Computed properties of La2Ag3 (Cmcm)

La2Ag3 was built from La2Au3 (Cmcm) by replacing Au by Ag.

r2SCAN: meta-GGA DFT (our DFT code), gave the structure
HSE06: hybrid DFT (our DFT code), relaxed for itself
PBEsol: plane-wave DFT (our DFT code), relaxed for itself

Computing times, on virtual CPUs of a shared AMD EPYC server
Method | k-points | One run
r2SCAN (our DFT code) | 8×7×8 | 90 s on 2 CPUs
PBEsol (our DFT code) | 8×7×8 | 91 s on 1 CPU
r2SCAN+SOC (our DFT code) | 8×7×8 | 71 s on 8 CPUs
HSE06 (our DFT code) | 8×7×8 | 89 s on 16 CPUs
One run is the wall time to compute the 10-atom cell from scratch, at fixed geometry with those k-points, plus any analysis of its bands, orbitals and charges, which differs between methods.

HSE06 tends to make a metal's bands too wide and its moments too large, so a GGA is often nearer to measurement. The density of states is a broadened average over interpolated bands, and can be 20% or more from the value at the Fermi level itself.

The crystal is orthorhombic (Cmcm). Its primitive cell in JSON:
{"lattice_angstrom": [[3.7855, 0.0, 0.0], [0.0, 0.0, 4.817], [1.8928, -14.4062, 0.0]], "species": ["La", "La", "La", "La", "Ag", "Ag", "Ag", "Ag", "Ag", "Ag"], "fractional": [[0.0719, 0.75, 0.8563], [0.9281, 0.25, 0.1437], [0.7942, 0.75, 0.4116], [0.2058, 0.25, 0.5884], [0.3821, 0.75, 0.2359], [0.6179, 0.25, 0.7641], [0.4771, 0.75, 0.0459], [0.5229, 0.25, 0.9541], [0.6714, 0.75, 0.6573], [0.3286, 0.25, 0.3427]]}

At 0 K, PBEsol finds no imaginary vibration at the zone centre, though the machine-learned potential PET-MAD-S 1.6 finds a vibration that is very soft or unstable.

Formation energy (eV/atom): r2SCAN gives −0.273, HSE06 gives −0.273, PBEsol gives −0.247
Volume per atom (Å³): r2SCAN gives 26.27, HSE06 gives 26.72, PBEsol gives 24.90
Bulk modulus (GPa): r2SCAN gives 52, PBEsol gives 55
Density of states within 0.4 eV of E_F (states/eV per atom): r2SCAN gives 0.82, HSE06 gives 0.69, PBEsol gives 0.86
Shear modulus (GPa): r2SCAN gives 15, PBEsol gives 18

It has no band gap in r2SCAN. It has none in HSE06 either. GAM in the program VASP has no result, as it failed a test of convergence.